Relaxed structures: Sr4Zr3O10

A uniaxial stress strained Sr4Zr3O10 along [110]. Positive strain is tensile. Indices refer to the conventional cell of the ordered crystal (I4/mmm). The atoms and the rest of the lattice relaxed, so that the only stress is the imposed one.

Sr4Zr3O10 (I4/mmm), -1% uniaxial strain along [110], relaxed in r2SCAN (VASP):
{"group": "Fmmm", "cell": {"a": 5.804, "b": 5.886, "c": 29.325}, "sites": [["O", "8e", 0.25, 0.25, 0], ["O", "8i", 0, 0, 0.0709], ["O", "8i", 0, 0, 0.2136], ["O", "16j", 0.25, 0.25, 0.1412], ["Sr", "8i", 0, 0, 0.2957], ["Sr", "8i", 0, 0, 0.4302], ["Zr", "4a", 0, 0, 0], ["Zr", "8i", 0, 0, 0.1427]]}

Sr4Zr3O10 (I4/mmm), -1% uniaxial strain along [110], relaxed in PBEsol (VASP):
{"group": "Fmmm", "cell": {"a": 5.781, "b": 5.864, "c": 29.146}, "sites": [["O", "8e", 0.25, 0.25, 0], ["O", "8i", 0, 0, 0.071], ["O", "8i", 0, 0, 0.214], ["O", "16j", 0.25, 0.25, 0.1414], ["Sr", "8i", 0, 0, 0.2959], ["Sr", "8i", 0, 0, 0.4302], ["Zr", "4a", 0, 0, 0], ["Zr", "8i", 0, 0, 0.143]]}

Sr4Zr3O10 (I4/mmm), +1% uniaxial strain along [110], relaxed in r2SCAN (VASP):
{"group": "Fmmm", "cell": {"a": 5.839, "b": 5.921, "c": 29.227}, "sites": [["O", "8e", 0.25, 0.25, 0], ["O", "8i", 0, 0, 0.0709], ["O", "8i", 0, 0, 0.2137], ["O", "16j", 0.25, 0.25, 0.1413], ["Sr", "8i", 0, 0, 0.296], ["Sr", "8i", 0, 0, 0.4302], ["Zr", "4a", 0, 0, 0], ["Zr", "8i", 0, 0, 0.1428]]}

Sr4Zr3O10 (I4/mmm), +1% uniaxial strain along [110], relaxed in PBEsol (VASP):
{"group": "Fmmm", "cell": {"a": 5.815, "b": 5.898, "c": 29.055}, "sites": [["O", "8e", 0.25, 0.25, 0], ["O", "8i", 0, 0, 0.0711], ["O", "8i", 0, 0, 0.2141], ["O", "16j", 0.25, 0.25, 0.1415], ["Sr", "8i", 0, 0, 0.2961], ["Sr", "8i", 0, 0, 0.4302], ["Zr", "4a", 0, 0, 0], ["Zr", "8i", 0, 0, 0.1431]]}

Sr4Zr3O10 (I4/mmm), +2% uniaxial strain along [110], relaxed in r2SCAN (VASP):
{"group": "Fmmm", "cell": {"a": 5.818, "b": 5.979, "c": 29.181}, "sites": [["O", "8e", 0.25, 0.25, 0], ["O", "8i", 0, 0, 0.071], ["O", "8i", 0, 0, 0.2138], ["O", "16j", 0.25, 0.25, 0.1413], ["Sr", "8i", 0, 0, 0.2961], ["Sr", "8i", 0, 0, 0.4303], ["Zr", "4a", 0, 0, 0], ["Zr", "8i", 0, 0, 0.1429]]}

Sr4Zr3O10 (I4/mmm), +2% uniaxial strain along [110], relaxed in PBEsol (VASP):
{"group": "Fmmm", "cell": {"a": 5.792, "b": 5.956, "c": 29.012}, "sites": [["O", "8e", 0.25, 0.25, 0], ["O", "8i", 0, 0, 0.0711], ["O", "8i", 0, 0, 0.2142], ["O", "16j", 0.25, 0.25, 0.1415], ["Sr", "8i", 0, 0, 0.2962], ["Sr", "8i", 0, 0, 0.4303], ["Zr", "4a", 0, 0, 0], ["Zr", "8i", 0, 0, 0.1431]]}

Sr4Zr3O10 (I4/mmm), +2% uniaxial strain along [110], other dimensions held, relaxed in r2SCAN (VASP):
{"group": "Fmmm", "cell": {"a": 5.862, "b": 5.979, "c": 29.275}, "sites": [["O", "8e", 0.25, 0.25, 0], ["O", "8i", 0, 0, 0.0709], ["O", "8i", 0, 0, 0.2136], ["O", "16j", 0.25, 0.25, 0.1414], ["Sr", "8i", 0, 0, 0.2961], ["Sr", "8i", 0, 0, 0.4303], ["Zr", "4a", 0, 0, 0], ["Zr", "8i", 0, 0, 0.1428]]}

Sr4Zr3O10 (I4/mmm), +2% uniaxial strain along [110], other dimensions held, relaxed in PBEsol (VASP):
{"group": "Fmmm", "cell": {"a": 5.839, "b": 5.956, "c": 29.099}, "sites": [["O", "8e", 0.25, 0.25, 0], ["O", "8i", 0, 0, 0.071], ["O", "8i", 0, 0, 0.214], ["O", "16j", 0.25, 0.25, 0.1416], ["Sr", "8i", 0, 0, 0.2962], ["Sr", "8i", 0, 0, 0.4303], ["Zr", "4a", 0, 0, 0], ["Zr", "8i", 0, 0, 0.1431]]}
